Hf2CSi (P63/mmc)

The starting structure is a calculated one from the Open Quantum Materials Database.

How was it computed?
Structure relaxed by r2SCAN in our DFT code. Relaxed separately: PBEsol (our DFT code) and the machine-learned potential PET-OMat-S.

Computing times, on virtual CPUs of a shared Intel Xeon server
Method | k-points | One run
r2SCAN (our DFT code) | 13×13×3 | 2.1 min on 1 CPU
r2SCAN (VASP) | 13×13×3 | not given
PBEsol (our DFT code) | 13×13×3 | 88 s on 1 CPU
OFR2 (VASP) | 13×13×3 | not given
HSE06 (our DFT code) | 12×12×3 | 84 s on 8 CPUs
HISS (our DFT code) | 12×12×3 | 71 s on 8 CPUs
PET-OMat-S | n/a | under 1 s on 1 CPU
One run is the wall time to compute the 8-atom cell from scratch, at fixed geometry with those k-points, plus any analysis of its bands, orbitals and charges, which differs between methods.

The formation energy's elemental references include diamond-cubic C. The density of states is a broadened average over interpolated bands, and can be 20% or more from the value at the Fermi level itself.

What does the calculation predict?
Property | Method and value
Formation energy (eV/atom) | r2SCAN gives −0.874, PBEsol gives −0.862, PET-OMat-S gives −0.822
Volume per atom (Å³) | r2SCAN gives 15.45, PBEsol gives 15.14, PET-OMat-S gives 15.61
Bulk modulus (GPa) | PBEsol gives 173, PET-OMat-S gives 162
Density of states at E_F (states/eV per atom) | r2SCAN gives 0.32, PBEsol gives 0.31
Shear modulus (GPa) | PBEsol gives 116, PET-OMat-S gives 98

It has no band gap in r2SCAN, and the states at the Fermi level are mainly Hf d. It has none in HSE06 or HISS either.

What is known of its stability?
At 0 K, PBEsol finds no imaginary vibration at the zone centre.

Where are the atoms?
The crystal is hexagonal (P63/mmc). Its primitive cell in JSON:
{"lattice_angstrom": [[2.8316, -1.6348, 0.0], [0.0, 3.2696, 0.0], [0.0, 0.0, 13.3507]], "species": ["C", "C", "Si", "Si", "Hf", "Hf", "Hf", "Hf"], "fractional": [[0.0, 0.0, 0.5], [0.0, 0.0, 0.0], [0.3333, 0.6667, 0.25], [0.6667, 0.3333, 0.75], [0.6667, 0.3333, 0.4049], [0.3333, 0.6667, 0.5951], [0.6667, 0.3333, 0.0951], [0.3333, 0.6667, 0.9049]]}